Relaxed structures: LiZnPS4

Hydrostatic pressure was applied to LiZnPS4. The atoms and the lattice relaxed at each pressure.

LiZnPS4 (I-4), relaxed in PBE (our DFT code):
{"group": "I-4", "cell": {"a": 5.817, "c": 9.089}, "sites": [["Li", "2b", 0, 0, 0.5], ["P", "2d", 0, 0.5, 0.75], ["S", "8g", 0.2094, 0.7232, 0.8656], ["Zn", "2a", 0, 0, 0]]}

LiZnPS4 (I-4), relaxed in r2SCAN (our DFT code):
{"group": "I-4", "cell": {"a": 5.773, "c": 8.97}, "sites": [["Li", "2b", 0, 0, 0.5], ["P", "2d", 0, 0.5, 0.75], ["S", "8g", 0.2094, 0.7236, 0.8659], ["Zn", "2a", 0, 0, 0]]}

LiZnPS4 (I-4), at 0.5 GPa, relaxed in PBE (our DFT code):
{"group": "I-4", "cell": {"a": 5.78, "c": 9.057}, "sites": [["Li", "2b", 0, 0, 0.5], ["P", "2d", 0, 0.5, 0.75], ["S", "8g", 0.2118, 0.7241, 0.8651], ["Zn", "2a", 0, 0, 0]]}

LiZnPS4 (I-4), at 0.5 GPa, relaxed in PBEsol (VASP):
{"group": "I-4", "cell": {"a": 5.689, "c": 8.862}, "sites": [["Li", "2b", 0, 0, 0.5], ["P", "2d", 0, 0.5, 0.75], ["S", "8g", 0.2156, 0.728, 0.8639], ["Zn", "2a", 0, 0, 0]]}

LiZnPS4 (I-4), at 0.5 GPa, relaxed in r2SCAN (our DFT code):
{"group": "I-4", "cell": {"a": 5.74, "c": 8.944}, "sites": [["Li", "2b", 0, 0, 0.5], ["P", "2d", 0, 0.5, 0.75], ["S", "8g", 0.2116, 0.7244, 0.8654], ["Zn", "2a", 0, 0, 0]]}

LiZnPS4 (I-4), at 1 GPa, relaxed in PBE (our DFT code):
{"group": "I-4", "cell": {"a": 5.745, "c": 9.027}, "sites": [["Li", "2b", 0, 0, 0.5], ["P", "2d", 0, 0.5, 0.75], ["S", "8g", 0.2141, 0.725, 0.8646], ["Zn", "2a", 0, 0, 0]]}

LiZnPS4 (I-4), at 1 GPa, relaxed in PBEsol (VASP):
{"group": "I-4", "cell": {"a": 5.658, "c": 8.834}, "sites": [["Li", "2b", 0, 0, 0.5], ["P", "2d", 0, 0.5, 0.75], ["S", "8g", 0.2178, 0.7289, 0.8634], ["Zn", "2a", 0, 0, 0]]}

LiZnPS4 (I-4), at 1 GPa, relaxed in r2SCAN (our DFT code):
{"group": "I-4", "cell": {"a": 5.708, "c": 8.918}, "sites": [["Li", "2b", 0, 0, 0.5], ["P", "2d", 0, 0.5, 0.75], ["S", "8g", 0.2136, 0.7252, 0.865], ["Zn", "2a", 0, 0, 0]]}

LiZnPS4 (I-4), at 2 GPa, relaxed in PBE (our DFT code):
{"group": "I-4", "cell": {"a": 5.682, "c": 8.972}, "sites": [["Li", "2b", 0, 0, 0.5], ["P", "2d", 0, 0.5, 0.75], ["S", "8g", 0.2182, 0.7269, 0.8637], ["Zn", "2a", 0, 0, 0]]}

LiZnPS4 (I-4), at 2 GPa, relaxed in PBEsol (VASP):
{"group": "I-4", "cell": {"a": 5.6, "c": 8.78}, "sites": [["Li", "2b", 0, 0, 0.5], ["P", "2d", 0, 0.5, 0.75], ["S", "8g", 0.2218, 0.7308, 0.8623], ["Zn", "2a", 0, 0, 0]]}

LiZnPS4 (I-4), at 2 GPa, relaxed in r2SCAN (our DFT code):
{"group": "I-4", "cell": {"a": 5.651, "c": 8.872}, "sites": [["Li", "2b", 0, 0, 0.5], ["P", "2d", 0, 0.5, 0.75], ["S", "8g", 0.2174, 0.7268, 0.8642], ["Zn", "2a", 0, 0, 0]]}
